Relaxed structures: LaGaSe2

One point defect at a time was put into LaGaSe2: Se vacancy (next to 2 Ga); Ga-on-La antisite; La interstitial. The perfect cell has 24 atoms. Its lattice was held, and the atoms relaxed.

A neutral Se vacancy (next to 2 Ga) in LaGaSe2 (Pm), 24-atom cell, relaxed in PBEsol:
23
Lattice="0 8.4688 0 -6.1249 4.2344 5.4661 6.2784 -4.2344 5.4412" pbc="T T T"
La -0.037 8.469 0.075
Se 2.112 0 2.304
Ga 0.461 2.141 2.285
Se -2.035 4.234 2.316
Se 2.127 4.234 2.301
Ga 0.461 6.328 2.285
Se -2.099 8.469 2.305
Se 4.235 -2.144 4.693
Se 0.08 2.088 4.74
Se 4.235 2.144 4.693
Se -4.092 6.316 4.738
Se 0.08 6.381 4.74
Se -4.092 10.622 4.738
La 2.175 0 5.376
La 6.253 0 5.431
La 2.117 4.234 5.427
La -2.05 8.469 5.4
La -1.999 4.234 5.486
Ga -1.286 1.872 7.712
Ga 2.526 2.086 7.718
Ga 2.526 6.383 7.718
Ga -1.286 6.597 7.712
Se 0.092 4.234 7.758

A neutral Ga-on-La antisite in LaGaSe2 (Pm), 24-atom cell, relaxed in PBEsol:
24
Lattice="0 8.4688 0 -6.1249 4.2344 5.4661 6.2784 -4.2344 5.4412" pbc="T T T"
Ga 0.418 1.906 2.222
Ga 0.418 6.563 2.222
Se -2.023 4.234 2.294
Se 2.137 4.234 2.256
Se -1.997 8.469 2.28
Se 2.21 0 2.361
Se 0.104 2.12 4.728
Se 0.104 6.349 4.728
Se 4.254 -2.12 4.756
Se 4.254 2.12 4.756
Se -4.052 6.336 4.78
Se -4.052 10.602 4.78
La -1.994 4.234 5.445
La 2.185 4.234 5.411
La -1.984 8.469 5.426
La 2.154 0 5.457
La -6.103 8.469 5.471
Se 0.111 0 7.708
Se 0.136 4.234 7.733
Ga -1.585 2.103 7.795
Ga 2.585 2.142 7.808
Ga 2.585 6.327 7.808
Ga -1.585 6.366 7.795
Ga 0.105 8.469 10.627

A neutral La interstitial in LaGaSe2 (Pm), 24-atom cell, relaxed in PBEsol:
25
Lattice="0 8.4688 0 -6.1249 4.2344 5.4661 6.2784 -4.2344 5.4412" pbc="T T T"
Se 1.714 0 2.255
Ga -0.009 2.132 2.289
Se -1.932 4.234 2.323
Se 1.905 4.234 2.314
Ga -0.009 6.337 2.289
Se -1.938 8.469 2.286
Se 0.147 2.129 4.758
Se -3.95 6.336 4.757
Se 0.147 6.34 4.758
Se -3.95 10.601 4.757
Se 4.314 -2.148 4.884
Se 4.314 2.148 4.884
La -1.907 4.234 5.294
La 2.289 4.234 5.328
La -1.912 8.469 5.301
La 2.171 0 5.511
La -5.955 8.469 5.523
Ga 2.491 2.125 7.726
Se 0.74 4.234 7.736
Ga 2.491 6.344 7.726
Se 0.534 0 7.815
Ga -1.811 1.33 7.932
Ga -1.811 7.139 7.932
La -1.834 4.234 8.461
La 0.21 0 10.821
